Monoclinic Hf2TiSe3Te3 from first principles

The starting structure is that of HfSe2 (P-3m1), with 1/2 of the Se replaced by Te and 1/3 of the Hf replaced by Ti in one ordered arrangement.

We optimised the atoms and lattice with plane-wave PBE+D3(BJ) in VASP, keeping the symmetry. We then ran r2SCAN (VASP) on the result.

Computing times, on virtual CPUs of a shared server
Method | k-points | One run
PBE+D3(BJ) (VASP) | 9×9×4 | 3 min on 6 CPUs
r2SCAN (VASP) | 9×9×4 | 4.1 min on 8 CPUs
One run is the wall time to compute the 9-atom cell from scratch, at fixed geometry with those k-points, plus any analysis of its bands, orbitals and charges, which differs between methods.

The density of states is a broadened average over interpolated bands, and can be 20% or more from the value at the Fermi level itself.

The crystal is monoclinic (Cm). Its primitive cell in POSCAR format:
Hf2TiSe3Te3
1.0
0 -3.7089 0
-7.1238 1.8544 -0.0604
2.6543 0 -8.6111
Ti Se Te Hf
1 3 3 2
Direct
0.6676 0.3352 0.3422
0.9697 0.9395 0.6906
0.693 0.386 0.6369
0.359 0.7181 0.9748
0.3126 0.6252 0.3468
0.0211 0.0422 0.3216
0.6515 0.3029 0.0231
0.9947 0.9894 0.9932
0.3308 0.6616 0.6707

Formation energy (eV/atom): PBE+D3(BJ) gives −1.014
Volume per atom (Å³): PBE+D3(BJ) gives 25.35
Density of states at E_F (states/eV per atom): PBE+D3(BJ) gives 0.28, r2SCAN gives 0.21

It has no band gap in PBE+D3(BJ), and the states at the Fermi level are mainly Ti d, Hf d and Te p.